Relaxed structures from a DFT study of Ir on Si's site in Si2ON2 (Cmc21)

They can include metastable forms and reference structures, such as a clean host or a free molecule. Learned potentials proposed many of the starting structures, and made any amorphous part.

A periodic cell (IrN32O16Si31, charge -1), relaxed in r2SCAN:
80
Lattice="8.8846 -5.5009 0 -8.8846 -5.5009 0 0 -5.5009 -9.712" pbc="T T T"
Si -2.981 -12.836 -9.686
Si -1.533 -10.141 -9.684
Si -2.855 -7.388 -9.693
O 4.429 -12.666 -9.556
O -4.543 -12.447 -9.518
Si 7.203 -10.037 -9.537
O 0.056 -9.879 -9.466
N 2.475 -14.488 -8.986
N 1.942 -11.762 -9.004
N 2.589 -9.023 -9.007
N 1.754 -6.392 -9.016
N -1.985 -11.636 -8.933
N 6.84 -11.612 -8.897
N -2.428 -8.882 -8.926
N 6.1 -8.858 -8.923
O -0.337 -15.031 -8.795
Si -6.037 -9.167 -7.353
Si 1.576 -11.9 -7.33
Si -1.572 -11.796 -7.269
Si -2.87 -9.054 -7.268
Si 2.843 -9.113 -7.309
Si 1.49 -6.373 -7.34
Si 5.937 -9.009 -7.222
Si -1.634 -6.271 -7.244
O -0.008 -12.147 -7.055
O -4.436 -9.431 -7.089
O -0.078 -6.625 -6.965
O 4.393 -9.359 -6.896
N 2.498 -13.148 -6.581
N -6.92 -10.405 -6.565
N 1.948 -10.385 -6.583
N 2.428 -7.614 -6.571
N -2.498 -13.009 -6.489
N -1.926 -10.28 -6.495
N 6.856 -10.272 -6.484
N -2.542 -7.54 -6.498
Si 1.621 -10.241 -4.898
Si -6.018 -7.526 -4.918
Si 2.892 -7.475 -4.919
Si 1.589 -4.763 -4.905
Si -1.521 -10.114 -4.829
Si -2.878 -7.391 -4.824
Si 6.053 -7.342 -4.81
Si -1.567 -4.63 -4.849
O 0.065 -9.831 -4.618
O -4.466 -7.153 -4.592
O 4.454 -7.071 -4.637
O 0.026 -4.399 -4.641
N 1.891 -11.809 -4.214
N -6.343 -9.044 -4.155
N 2.617 -9.015 -4.192
N 6.517 -8.829 -4.071
N 1.926 -6.276 -4.139
N -2.003 -6.114 -4.07
N -1.917 -11.596 -4.022
N -2.416 -8.868 -4.049
Si 3.01 -9.135 -2.511
Si -7.17 -6.388 -2.508
Si 1.558 -6.422 -2.469
Si 2.904 -3.689 -2.479
Si -2.835 -9.03 -2.381
Si -1.594 -6.288 -2.408
Si -2.72 -3.47 -2.407
Si 7.406 -6.203 -2.344
O -4.394 -9.469 -2.225
O 4.596 -9.191 -2.22
O -0.03 -6.684 -2.215
O 0.114 -11.941 -2.098
N 2.384 -10.521 -1.864
N -6.406 -7.716 -1.732
N 2.441 -7.686 -1.727
N 1.981 -4.925 -1.713
N -1.878 -4.763 -1.651
N -1.867 -10.204 -1.564
N -2.554 -7.495 -1.641
N 6.541 -7.489 -1.616
Ir 1.199 -10.204 -0.238
Si 2.848 -7.528 -0.057
Si 2.82 -1.971 -0.059
Si 1.622 -4.745 -0.035

A periodic cell (IrN32O16Si31, charge -1), relaxed in r2SCAN:
80
Lattice="8.8846 -5.5009 0 -8.8846 -5.5009 0 0 -5.5009 -9.712" pbc="T T T"
Si -2.981 -12.847 -9.699
Si -1.528 -10.152 -9.687
Si -2.852 -7.39 -9.693
Si 7.185 -10.033 -9.561
O 4.44 -12.639 -9.532
O -4.531 -12.412 -9.545
O 0.058 -9.875 -9.463
N 2.51 -14.487 -8.984
N 1.948 -11.754 -8.998
N 2.598 -9.009 -9.001
N 1.772 -6.372 -9.022
O -0.356 -14.939 -8.87
N -1.972 -11.656 -8.941
N 6.873 -11.613 -8.916
N -2.43 -8.89 -8.933
N 6.05 -8.888 -8.944
Si 1.58 -11.898 -7.324
Si -1.564 -11.809 -7.276
Si -6.017 -9.154 -7.348
Si -2.858 -9.06 -7.271
Si 2.846 -9.11 -7.301
Si 1.512 -6.361 -7.347
Si -1.615 -6.273 -7.256
Si 5.927 -9.02 -7.232
O -0.001 -12.165 -7.052
O -4.423 -9.427 -7.068
O -0.058 -6.609 -6.979
O 4.391 -9.377 -6.87
N 2.508 -13.14 -6.571
N -6.904 -10.395 -6.564
N 1.938 -10.377 -6.578
N 2.434 -7.607 -6.568
N -2.504 -13.019 -6.503
N -1.913 -10.289 -6.506
N 6.867 -10.276 -6.501
N -2.521 -7.543 -6.51
Si 1.619 -10.236 -4.89
Si -6.009 -7.512 -4.91
Si 2.885 -7.474 -4.912
Si 1.598 -4.753 -4.903
Si -1.559 -4.633 -4.859
Si -1.521 -10.128 -4.837
Si -2.867 -7.395 -4.836
Si 6.046 -7.356 -4.822
O 0.032 -4.388 -4.655
O 0.06 -9.841 -4.61
O -4.452 -7.146 -4.6
O 4.452 -7.082 -4.637
N 1.906 -11.797 -4.202
N 2.6 -9.005 -4.178
N -6.34 -9.032 -4.148
N -2.419 -8.878 -4.064
N 6.506 -8.843 -4.079
N 1.932 -6.265 -4.133
N -1.981 -6.125 -4.08
N -1.93 -11.608 -4.038
Si 2.992 -9.146 -2.496
Si -7.194 -6.387 -2.499
Si 1.572 -6.414 -2.46
Si 2.905 -3.678 -2.472
Si -2.833 -9.039 -2.398
Si -1.579 -6.297 -2.414
Si 7.387 -6.228 -2.36
Si -2.737 -3.493 -2.414
O -4.393 -9.463 -2.223
O 4.582 -9.254 -2.227
O -0.015 -6.689 -2.207
O 0.087 -12.012 -2.134
N 2.311 -10.503 -1.839
N -6.402 -7.704 -1.727
N 2.466 -7.675 -1.716
N -2.538 -7.511 -1.65
N 1.987 -4.916 -1.703
N -1.871 -4.772 -1.656
N -1.873 -10.222 -1.579
N 6.505 -7.502 -1.627
Ir 1.181 -10.18 -0.182
Si 2.832 -1.954 -0.058
Si 2.863 -7.519 -0.041
Si 1.629 -4.735 -0.026

A periodic cell (IrN64O32Si63, charge -1), relaxed in r2SCAN:
160
Lattice="-8.8846 0 9.712 8.8846 0 9.712 -8.8846 11.0019 0" pbc="T T T"
N -6.324 7.49 0.748
Si -1.565 4.669 2.447
Si -5.996 7.397 2.429
Si -7.312 10.151 2.395
Si -2.957 1.945 2.482
Si -10.459 10.208 2.456
O -4.419 7.092 2.695
O -8.894 9.873 2.707
N 1.981 0.626 3.197
N -1.998 0.701 3.211
N -2.513 3.452 3.204
N -6.927 6.156 3.188
N -6.392 8.897 3.187
Si -1.562 0.843 4.862
Si 1.594 0.779 4.852
Si -6.001 3.544 4.854
Si -2.856 3.602 4.881
Si -7.289 6.297 4.865
Si -1.549 6.345 4.876
Si -5.998 9.05 4.852
Si -11.748 9.092 4.877
O 0.022 1.114 5.09
O -4.435 3.909 5.109
O -8.858 6.64 5.122
O -4.427 9.4 5.125
N -6.317 2.017 5.582
N 2.516 2.02 5.619
N -2.42 2.114 5.635
N -6.943 4.776 5.612
N -1.942 4.849 5.639
N -6.346 7.531 5.613
N -2.456 7.594 5.643
N -10.84 10.344 5.636
N -6.93 10.276 5.624
Si -5.924 1.871 7.267
Si 2.883 1.88 7.291
Si -2.776 1.962 7.305
Si -7.303 4.623 7.287
Si 1.587 4.63 7.282
Si -10.455 4.677 7.319
Si -1.552 4.703 7.308
Si -11.722 7.426 7.304
Si -5.991 7.391 7.29
Si -2.834 7.454 7.314
Si -7.301 10.138 7.292
Si -10.443 10.184 7.3
O 4.461 1.575 7.538
O -4.337 1.696 7.514
O -8.885 4.323 7.543
O 0.013 4.356 7.529
O -8.876 9.825 7.532
O -4.408 7.121 7.552
N -6.633 0.522 7.925
N -6.391 3.371 8.025
N 2.48 3.376 8.048
N -6.915 6.141 8.035
N 1.984 6.118 8.045
N -6.384 8.895 8.046
N 1.964 0.64 8.055
N -1.884 0.698 8.065
N -2.432 3.457 8.083
N -10.791 6.195 8.067
N -1.922 6.207 8.068
N -11.366 8.94 8.058
N -2.452 8.961 8.076
Ir -7.718 0.807 9.621
Si -1.542 0.84 9.744
Si 1.603 0.798 9.729
Si -6.024 3.511 9.706
Si -2.861 3.587 9.739
Si 2.836 3.568 9.721
Si 5.912 3.628 9.743
Si -10.435 6.323 9.744
Si -7.287 6.288 9.71
Si -1.556 6.346 9.742
Si 1.584 6.295 9.712
Si -14.873 9.014 9.682
Si -6.006 9.046 9.715
Si -11.73 9.078 9.732
Si -2.854 9.101 9.742
Si 7.181 0.949 9.861
O -4.443 3.877 9.944
O 4.364 4.08 9.926
O -13.305 9.352 9.947
O 0.037 1.148 9.995
O -8.856 6.624 9.974
O 0.019 6.674 9.95
O -4.438 9.393 9.954
N -15.843 10.164 10.445
N 2.551 2.036 10.48
N -6.419 2.066 10.497
N -2.462 2.084 10.501
N 6.031 2.08 10.482
N -10.847 4.816 10.493
N -6.929 4.786 10.46
N -1.949 4.841 10.503
N 1.853 4.764 10.468
N -6.357 7.53 10.46
N -11.337 7.579 10.502
N -2.473 7.593 10.497
N -10.827 10.335 10.494
N -6.937 10.282 10.474
N -1.973 10.361 10.504
O -9.271 1.591 10.57
Si -6.03 1.875 12.126
Si -7.299 4.621 12.131
Si -5.998 7.38 12.133
Si -7.313 10.137 12.148
Si -2.869 1.923 12.169
Si 2.845 1.901 12.174
Si -1.586 4.681 12.176
Si 1.546 4.656 12.154
Si -11.734 7.432 12.172
Si -2.854 7.438 12.167
Si -10.451 10.18 12.168
O -4.435 1.585 12.391
O -8.88 4.349 12.403
O -0.021 4.345 12.445
O -4.422 7.079 12.394
O -8.886 9.81 12.391
O 4.389 1.594 12.566
N -1.923 0.69 12.934
N 1.909 0.651 12.894
N -6.378 3.393 12.911
N -2.511 3.438 12.928
N 2.476 3.42 12.897
N -6.921 6.138 12.886
N -10.805 6.191 12.919
N -1.933 6.196 12.926
N -11.375 8.947 12.934
N -6.372 8.891 12.878
N -2.496 8.948 12.918
Si -1.542 0.842 14.61
Si 1.593 0.783 14.587
Si -6.007 3.531 14.573
Si -2.864 3.582 14.605
Si -7.289 6.278 14.558
Si -1.552 6.337 14.596
Si -6.006 9.019 14.552
Si -11.729 9.104 14.614
O -8.853 6.641 14.824
O -4.444 9.382 14.825
O 0.03 1.163 14.852
O -4.44 3.874 14.852
N -6.939 4.769 15.322
N -6.332 7.495 15.302
N -2.462 7.59 15.347
N -6.989 10.222 15.267
N -2.463 2.083 15.37
N -1.946 4.834 15.355
N -10.8 10.344 15.391
Si -2.853 1.942 17.044
Si -5.975 7.345 16.98
Si -7.216 10.122 16.978
Si -10.404 10.23 17.078
O -4.398 7.043 17.234
O -8.821 9.957 17.344
N -6.373 8.823 17.727
N -1.903 0.742 17.846
N -2.534 3.465 17.791

A periodic cell (IrN64O32Si63, charge +1), relaxed in r2SCAN:
160
Lattice="-8.8846 0 9.712 8.8846 0 9.712 -8.8846 11.0019 0" pbc="T T T"
N -6.369 7.556 0.752
Si -1.58 4.673 2.421
Si -6.01 7.416 2.432
Si -7.316 10.158 2.449
Si -2.952 1.943 2.461
O -4.439 7.101 2.684
O -8.901 9.89 2.663
N -1.974 0.708 3.168
N 1.957 0.678 3.17
N -2.528 3.451 3.181
N -6.946 6.187 3.185
N -6.392 8.925 3.191
Si -1.583 0.842 4.842
Si -6.02 3.586 4.845
Si -1.573 6.342 4.848
Si 1.563 0.826 4.852
Si -2.878 3.598 4.859
Si -7.316 6.331 4.86
Si -11.759 9.09 4.857
Si -6.011 9.075 4.865
O -0.006 1.156 5.066
O -4.452 3.916 5.111
O -8.885 6.662 5.109
O -4.443 9.417 5.107
N -6.37 2.063 5.593
N -2.487 2.089 5.607
N 2.484 2.069 5.601
N -6.955 4.813 5.611
N -1.948 4.836 5.604
N -6.381 7.565 5.614
N -2.504 7.577 5.606
N -10.834 10.336 5.603
N -6.949 10.318 5.603
Si -5.958 1.945 7.248
Si -2.827 1.941 7.283
Si 2.836 1.92 7.279
Si -7.337 4.668 7.279
Si -1.57 4.694 7.275
Si 1.563 4.67 7.275
Si -11.747 7.429 7.285
Si -6.018 7.416 7.287
Si -2.873 7.427 7.278
Si -10.457 10.178 7.276
Si -7.321 10.168 7.279
Si -1.592 10.191 7.294
O -4.402 1.641 7.532
O 4.409 1.607 7.512
O -8.901 4.323 7.539
O -0.005 4.358 7.517
O -4.444 7.098 7.535
O -8.89 9.835 7.515
N -6.804 0.615 7.974
N -1.924 0.689 8.036
N 1.923 0.676 8.037
N -6.404 3.415 8.043
N -2.465 3.444 8.04
N 2.464 3.422 8.035
N -10.823 6.187 8.04
N -6.95 6.171 8.039
N -1.942 6.196 8.038
N 1.947 6.168 8.035
N -11.386 8.942 8.034
N -6.392 8.929 8.033
N -2.495 8.934 8.04
Si -1.568 0.831 9.714
Si 1.569 0.827 9.714
Si 7.055 0.863 9.72
Ir -7.506 0.956 9.733
Si -5.95 3.65 9.683
Si -2.823 3.595 9.71
Si 2.824 3.591 9.708
Si 5.928 3.627 9.706
Si -10.47 6.332 9.716
Si -7.325 6.33 9.711
Si -1.564 6.347 9.709
Si 1.561 6.33 9.705
Si -14.88 9.038 9.673
Si -11.755 9.089 9.705
Si -6.025 9.077 9.706
Si -2.885 9.069 9.709
O -4.393 3.977 9.926
O 4.374 4.016 9.931
O 0.001 6.709 9.943
O -13.334 9.428 9.929
O -4.452 9.406 9.95
O 0 1.159 9.971
O -8.895 6.639 9.973
O -9.211 1.515 10.052
N -6.221 2.115 10.497
N -2.496 2.078 10.471
N 2.503 2.07 10.468
N 6.138 2.083 10.468
N -10.852 4.816 10.463
N -6.935 4.814 10.46
N -1.905 4.833 10.468
N 1.881 4.816 10.464
N -11.394 7.58 10.465
N -6.391 7.565 10.46
N -2.503 7.575 10.469
N -15.848 10.242 10.461
N -10.836 10.327 10.468
N -6.946 10.318 10.465
N -1.971 10.335 10.461
Si -7.316 4.664 12.134
Si -1.57 4.694 12.149
Si 1.551 4.682 12.144
Si -11.753 7.431 12.141
Si -6.018 7.416 12.133
Si -2.876 7.433 12.143
Si -10.452 10.174 12.139
Si -7.323 10.165 12.136
Si -1.598 10.197 12.141
Si -5.951 1.914 12.207
Si -2.832 1.932 12.151
Si 2.83 1.924 12.152
O -4.395 1.575 12.446
O -8.889 4.327 12.363
O -0.011 4.355 12.423
O -4.446 7.094 12.38
O -8.889 9.814 12.377
O 4.385 1.59 12.483
N -1.902 0.692 12.897
N 1.897 0.681 12.892
N -6.375 3.43 12.896
N 2.48 3.443 12.89
N -2.501 3.451 12.892
N -10.817 6.19 12.884
N -6.951 6.174 12.882
N -1.944 6.201 12.9
N -11.395 8.946 12.893
N -6.382 8.93 12.883
N -2.509 8.948 12.892
Si -1.564 0.837 14.577
Si 1.562 0.823 14.57
Si -6.018 3.584 14.575
Si -2.874 3.592 14.564
Si -7.319 6.326 14.555
Si -1.573 6.34 14.574
Si -11.756 9.088 14.568
Si -6.009 9.065 14.552
O -4.447 3.907 14.819
O -8.885 6.665 14.812
O -4.447 9.412 14.817
O 0.002 1.165 14.861
N -2.505 2.078 15.315
N -6.953 4.818 15.314
N -1.95 4.829 15.326
N -6.372 7.552 15.304
N -2.498 7.583 15.324
N -10.823 10.326 15.33
N -6.961 10.295 15.305
Si -2.915 1.949 16.974
Si -1.587 4.674 17
Si -6.003 7.384 16.973
Si -7.305 10.118 16.971
O -4.433 7.086 17.237
O -8.887 9.952 17.3
N -6.401 8.884 17.729
N -2.028 0.69 17.753
N -2.542 3.447 17.753

A periodic cell (IrN64O32Si63, charge -3, atomic moments summing to 1.5 μB), relaxed in r2SCAN:
160
Lattice="-8.8846 0 9.712 8.8846 0 9.712 -8.8846 11.0019 0" pbc="T T T"
N -6.32 7.51 0.737
O -0.393 0.845 1.614
Si -10.226 10.407 2.325
Si -2.866 1.929 2.419
Si -1.568 4.68 2.418
Si -5.996 7.425 2.422
Si -7.311 10.156 2.44
O -4.425 7.065 2.685
O -8.831 9.731 2.904
N 2.015 0.643 3.224
N -2.491 3.452 3.183
N -6.937 6.185 3.176
N -6.333 8.913 3.203
N -2.131 0.658 3.288
Si 1.563 0.813 4.845
Si -6.005 3.589 4.838
Si -7.309 6.332 4.849
Si -11.711 9.121 4.782
Si -1.609 0.835 4.872
Si -2.861 3.592 4.852
Si -1.557 6.339 4.85
Si -6.013 9.075 4.862
O -0.016 1.143 5.083
O -4.434 3.947 5.074
O -8.881 6.65 5.1
O -4.441 9.395 5.145
N -6.341 2.079 5.566
N -2.49 2.106 5.642
N 2.471 2.065 5.628
N -6.94 4.823 5.6
N -1.934 4.835 5.61
N -6.386 7.563 5.618
N -2.488 7.574 5.604
N -10.841 10.338 5.648
N -6.947 10.31 5.628
Si -6.047 1.921 7.278
Si -2.89 1.942 7.298
Si 2.865 1.924 7.286
Si -7.305 4.67 7.28
Si -1.574 4.682 7.285
Si 1.573 4.679 7.28
Si -11.754 7.45 7.263
Si -6.019 7.419 7.286
Si -2.869 7.435 7.28
Si -10.471 10.19 7.3
Si -7.322 10.174 7.29
Si -1.582 10.198 7.299
O -4.455 1.619 7.527
O 4.437 1.624 7.521
O -8.89 4.377 7.503
O -0.001 4.353 7.526
O -4.444 7.088 7.516
O -8.895 9.87 7.562
N -7.03 0.71 7.848
N 1.938 0.683 8.046
N -2.497 3.449 8.049
N 2.486 3.434 8.039
N -6.367 3.455 8.02
N -10.835 6.204 8.03
N -6.952 6.188 8.034
N -1.938 6.192 8.033
N 1.95 6.184 8.028
N -6.402 8.927 8.04
N -2.529 8.939 8.02
N -1.958 0.7 8.056
N -11.384 8.942 8.051
Ir -7.98 0.865 9.633
Si -1.597 0.845 9.726
Si 1.558 0.828 9.714
Si -6.034 3.533 9.724
Si -11.757 3.565 9.71
Si -2.893 3.605 9.717
Si 2.865 3.58 9.709
Si -10.466 6.34 9.705
Si -7.317 6.322 9.71
Si -1.573 6.346 9.71
Si 1.585 6.329 9.706
Si -14.945 9.088 9.724
Si -11.779 9.089 9.717
Si -6.027 9.075 9.711
Si -2.876 9.096 9.706
Si 7.513 0.847 9.812
O 4.432 3.925 9.943
O -4.451 3.962 9.928
O -8.892 6.671 9.943
O 0.008 6.655 9.944
O -13.344 9.392 9.938
O -4.465 9.393 9.94
O -0.016 1.155 9.965
N -2.514 7.567 10.443
N -1.967 10.296 10.426
N -6.372 2.102 10.498
N -2.514 2.092 10.477
N 2.479 2.073 10.459
N 6.369 2.078 10.452
N -10.841 4.835 10.46
N -6.945 4.828 10.457
N -1.937 4.83 10.463
N 1.917 4.805 10.455
N -11.379 7.584 10.473
N -6.392 7.565 10.461
N -15.895 10.177 10.522
N -10.85 10.334 10.476
N -6.963 10.316 10.463
Si -6.036 1.904 12.11
Si 2.852 1.937 12.134
Si -7.296 4.655 12.129
Si -1.586 4.703 12.141
Si 1.559 4.685 12.131
Si -11.751 7.43 12.145
Si -5.986 7.42 12.127
Si -2.822 7.517 12.138
Si -10.471 10.192 12.148
Si -7.318 10.176 12.142
Si -2.888 1.944 12.154
O -4.441 1.63 12.434
O 4.422 1.672 12.356
O -8.88 4.387 12.382
O -0.012 4.365 12.383
O -4.408 7.145 12.375
O -8.896 9.853 12.379
N -1.939 0.705 12.896
N 1.936 0.688 12.884
N -6.406 3.421 12.92
N 2.48 3.449 12.881
N -2.5 3.457 12.901
N -10.81 6.198 12.89
N -6.906 6.174 12.887
N -1.939 6.213 12.885
N -11.398 8.947 12.899
N -6.386 8.927 12.871
N -2.418 9.005 12.851
Si -5.992 9.076 14.542
Si -1.567 0.843 14.578
Si 1.592 0.825 14.579
Si -6.028 3.562 14.571
Si -2.878 3.589 14.576
Si -7.289 6.327 14.555
Si -1.575 6.357 14.556
Si -11.755 9.094 14.58
O 0.011 1.163 14.793
O -4.454 3.899 14.825
O -8.866 6.658 14.796
O -4.419 9.399 14.766
N -2.493 2.087 15.329
N -6.941 4.82 15.325
N -1.961 4.846 15.317
N -6.363 7.564 15.306
N -2.483 7.605 15.309
N -10.84 10.338 15.316
N -6.945 10.287 15.269
Si -2.851 1.909 17.02
Si -1.583 4.687 16.991
Si -6.016 7.444 16.99
Si -7.337 10.182 16.969
O -8.907 9.757 17.129
O -4.439 7.108 17.22
N -2.51 3.453 17.741
N -6.399 8.937 17.741
N -1.964 0.677 17.763

A periodic cell (IrN64O32Si63, charge -2, atomic moments summing to 0.8 μB), relaxed in r2SCAN:
160
Lattice="-8.8846 0 9.712 8.8846 0 9.712 -8.8846 11.0019 0" pbc="T T T"
N -6.35 7.529 0.742
O -0.322 0.841 1.544
Si -2.859 1.938 2.432
Si -1.574 4.691 2.43
Si -6.012 7.43 2.425
Si -10.312 10.315 2.39
Si -7.373 10.164 2.466
O -4.441 7.088 2.693
O -8.877 9.729 2.942
N 1.988 0.649 3.217
N -2.494 3.458 3.194
N -6.948 6.186 3.174
N -6.362 8.93 3.186
N -2.09 0.668 3.278
Si -6.008 3.59 4.836
Si -7.316 6.333 4.848
Si -11.73 9.115 4.816
Si -1.598 0.841 4.882
Si 1.568 0.818 4.855
Si -2.864 3.6 4.864
Si -1.563 6.349 4.859
Si -6.019 9.079 4.855
O -0.009 1.151 5.099
O -4.439 3.94 5.088
O -8.886 6.654 5.106
O -4.449 9.406 5.13
N -6.348 2.074 5.565
N -2.487 2.109 5.642
N 2.498 2.057 5.625
N -6.947 4.821 5.598
N -1.94 4.844 5.619
N -6.385 7.564 5.61
N -2.488 7.587 5.616
N -6.955 10.308 5.624
N -10.845 10.341 5.65
Si -6.017 1.932 7.261
Si 2.89 1.916 7.289
Si -2.872 1.952 7.302
Si -7.312 4.673 7.276
Si -1.57 4.691 7.293
Si 1.578 4.671 7.28
Si -11.761 7.449 7.279
Si -6.02 7.423 7.282
Si -2.869 7.444 7.289
Si -10.477 10.191 7.31
Si -7.327 10.174 7.289
Si -1.569 10.198 7.315
O -4.439 1.63 7.53
O 4.465 1.597 7.547
O -8.892 4.366 7.521
O 0.003 4.355 7.531
O -4.444 7.101 7.523
O -8.901 9.865 7.56
N -6.976 0.686 7.844
N 1.943 0.683 8.041
N -6.386 3.444 8.02
N 2.507 3.432 8.035
N -10.836 6.208 8.042
N -6.954 6.188 8.03
N -1.94 6.201 8.043
N 1.944 6.182 8.029
N -6.405 8.928 8.037
N -2.523 8.95 8.041
N -1.956 0.704 8.059
N -2.494 3.458 8.055
N -11.414 8.953 8.059
Ir -7.89 0.776 9.596
Si -1.596 0.847 9.731
Si 1.557 0.828 9.71
Si -6.042 3.544 9.72
Si -11.747 3.566 9.727
Si -2.894 3.602 9.722
Si 2.872 3.578 9.708
Si -7.328 6.33 9.706
Si -1.578 6.338 9.721
Si 1.575 6.324 9.705
Si -10.477 6.354 9.718
Si -14.971 9.084 9.712
Si -11.811 9.105 9.727
Si -6.036 9.076 9.708
Si -2.892 9.079 9.72
Si 7.517 0.8 9.874
O -4.461 3.939 9.934
O -4.472 9.392 9.949
O -0.016 1.153 9.965
O 4.441 3.904 9.963
O -8.9 6.679 9.95
O 0.002 6.652 9.956
O -13.385 9.431 9.964
N -6.427 2.106 10.487
N -2.512 2.093 10.482
N 2.483 2.071 10.455
N 6.413 2.077 10.467
N -10.842 4.843 10.472
N -6.957 4.831 10.454
N -1.951 4.829 10.477
N 1.927 4.808 10.455
N -11.407 7.595 10.477
N -6.397 7.565 10.459
N -2.517 7.56 10.459
N -16.025 10.147 10.502
N -10.87 10.341 10.484
N -6.966 10.317 10.459
N -1.975 10.274 10.465
Si -6.059 1.911 12.107
Si 2.861 1.935 12.126
Si -7.307 4.66 12.13
Si 1.559 4.681 12.13
Si -6.001 7.418 12.126
Si -2.846 7.489 12.148
Si -7.322 10.178 12.136
Si -2.897 1.943 12.156
Si -1.588 4.694 12.152
Si -11.763 7.441 12.154
Si -10.478 10.196 12.153
O -4.461 1.631 12.396
O 4.432 1.659 12.351
O -8.888 4.386 12.389
O -0.012 4.361 12.385
O -4.426 7.127 12.383
O -8.901 9.865 12.38
N -1.957 0.703 12.91
N 1.94 0.69 12.877
N -6.411 3.423 12.917
N -2.504 3.45 12.915
N 2.487 3.446 12.879
N -10.824 6.207 12.899
N -6.921 6.175 12.886
N -1.945 6.207 12.898
N -6.389 8.929 12.865
N -11.397 8.952 12.913
N -2.46 8.989 12.873
Si -6 9.07 14.534
Si -1.571 0.848 14.585
Si 1.587 0.824 14.562
Si -6.023 3.563 14.572
Si -2.873 3.586 14.593
Si -7.298 6.325 14.556
Si -1.579 6.354 14.569
Si -11.759 9.104 14.591
O 0.01 1.16 14.798
O -4.45 3.898 14.828
O -8.871 6.663 14.803
O -4.433 9.403 14.785
N -6.942 4.817 15.322
N -1.959 4.845 15.331
N -6.37 7.563 15.306
N -2.488 7.603 15.325
N -6.955 10.285 15.254
N -10.851 10.353 15.344
N -2.479 2.088 15.358
Si -7.328 10.162 16.94
Si -1.583 4.693 17.003
Si -6.018 7.432 16.987
Si -2.826 1.912 17.05
O -8.895 9.758 17.135
O -4.444 7.101 17.23
N -6.4 8.933 17.733
N -1.878 0.7 17.809
N -2.496 3.454 17.764

A periodic cell (IrN64O32Si63, atomic moments summing to 0.8 μB), relaxed in r2SCAN:
160
Lattice="-8.8846 0 9.712 8.8846 0 9.712 -8.8846 11.0019 0" pbc="T T T"
N -6.342 7.493 0.731
Si -1.582 4.665 2.417
Si -6.008 7.385 2.415
Si -7.321 10.13 2.414
Si -2.969 1.94 2.455
O -4.434 7.083 2.686
O -8.909 9.874 2.68
N 1.971 0.63 3.165
N -1.987 0.706 3.166
N -2.535 3.448 3.175
N -6.944 6.151 3.168
N -6.402 8.887 3.175
Si -1.578 0.838 4.833
Si 1.574 0.785 4.832
Si -6.024 3.547 4.832
Si -7.311 6.295 4.845
Si -1.568 6.336 4.844
Si -6.014 9.043 4.844
Si -11.759 9.084 4.848
Si -2.879 3.593 4.853
O 0.004 1.126 5.058
O -4.457 3.899 5.093
O -8.879 6.638 5.096
O -4.446 9.394 5.096
N -6.352 2.02 5.57
N 2.497 2.027 5.589
N -2.464 2.093 5.603
N -6.96 4.777 5.594
N -1.958 4.836 5.604
N -6.37 7.528 5.597
N -2.484 7.581 5.607
N -10.844 10.335 5.6
N -6.951 10.279 5.595
Si -5.953 1.89 7.24
Si -2.813 1.942 7.276
Si 2.858 1.883 7.263
Si -7.33 4.629 7.266
Si 1.565 4.63 7.258
Si -1.57 4.691 7.274
Si -11.742 7.421 7.276
Si -6.01 7.386 7.272
Si -2.859 7.435 7.279
Si -7.316 10.138 7.269
Si -10.457 10.173 7.27
Si -1.565 10.204 7.309
O -4.38 1.65 7.507
O 4.434 1.575 7.507
O -8.905 4.314 7.522
O -0.007 4.34 7.505
O -4.43 7.095 7.525
O -8.889 9.819 7.506
N -6.738 0.547 7.925
N 1.942 0.643 8.027
N -1.91 0.686 8.031
N -6.413 3.373 8.018
N -2.466 3.446 8.04
N 2.463 3.379 8.019
N -6.939 6.139 8.021
N 1.957 6.124 8.018
N -10.816 6.184 8.035
N -1.933 6.197 8.034
N -11.387 8.935 8.027
N -6.392 8.896 8.021
N -2.484 8.945 8.041
Ir -7.613 0.845 9.661
Si -1.563 0.828 9.71
Si 1.58 0.797 9.702
Si -6.004 3.562 9.682
Si -2.858 3.584 9.705
Si 2.822 3.56 9.692
Si 5.906 3.625 9.707
Si -10.464 6.324 9.711
Si -7.318 6.298 9.694
Si -1.563 6.339 9.708
Si 1.569 6.289 9.688
Si -14.886 8.999 9.662
Si -6.019 9.048 9.692
Si -11.758 9.081 9.699
Si -2.872 9.082 9.71
Si 7.108 0.916 9.77
O -4.435 3.916 9.916
O 4.355 4.051 9.904
O 0.01 6.676 9.934
O -13.335 9.4 9.918
O -4.449 9.392 9.938
O 0.013 1.142 9.964
O -8.888 6.63 9.955
O -9.246 1.597 10.277
N -6.947 4.789 10.441
N 1.859 4.767 10.446
N -6.38 7.534 10.44
N -15.871 10.159 10.439
N 2.529 2.032 10.453
N -6.334 2.082 10.483
N -2.487 2.073 10.466
N 6.056 2.077 10.458
N -10.86 4.811 10.461
N -1.943 4.831 10.465
N -11.383 7.576 10.463
N -2.484 7.582 10.463
N -10.839 10.322 10.463
N -6.949 10.283 10.451
N -1.97 10.351 10.46
Si -5.998 1.883 12.143
Si -2.859 1.921 12.141
Si 2.83 1.894 12.143
Si -7.319 4.626 12.114
Si 1.539 4.649 12.129
Si -1.588 4.681 12.141
Si -11.752 7.426 12.139
Si -6.013 7.382 12.112
Si -2.869 7.43 12.133
Si -7.327 10.135 12.123
Si -10.459 10.17 12.135
Si -1.595 10.198 12.135
O -4.423 1.576 12.402
O -8.896 4.327 12.368
O -0.027 4.337 12.407
O -4.437 7.076 12.363
O -8.896 9.8 12.367
O 4.377 1.579 12.522
N 1.896 0.649 12.873
N -1.92 0.684 12.897
N -6.391 3.395 12.889
N -2.514 3.438 12.89
N 2.467 3.41 12.876
N -6.942 6.14 12.863
N -10.817 6.186 12.882
N -1.943 6.194 12.893
N -11.395 8.941 12.895
N -6.384 8.893 12.859
N -2.512 8.944 12.885
Si -7.311 6.287 14.535
Si -6.013 9.024 14.53
Si -1.561 0.833 14.574
Si 1.57 0.782 14.557
Si -6.021 3.543 14.556
Si -2.878 3.581 14.564
Si -1.57 6.33 14.566
Si -11.752 9.089 14.573
O 0.011 1.148 14.839
O -4.453 3.883 14.814
O -8.876 6.643 14.798
O -4.453 9.386 14.802
N -2.489 2.076 15.324
N -6.959 4.779 15.298
N -1.96 4.824 15.323
N -6.358 7.506 15.283
N -2.484 7.58 15.316
N -6.985 10.236 15.262
N -10.827 10.332 15.342
Si -7.273 10.095 16.948
Si -2.887 1.939 16.991
Si -1.589 4.669 16.997
Si -5.996 7.347 16.957
O -4.422 7.054 17.218
O -8.865 9.927 17.288
N -6.396 8.835 17.71
N -1.96 0.713 17.781
N -2.548 3.45 17.755
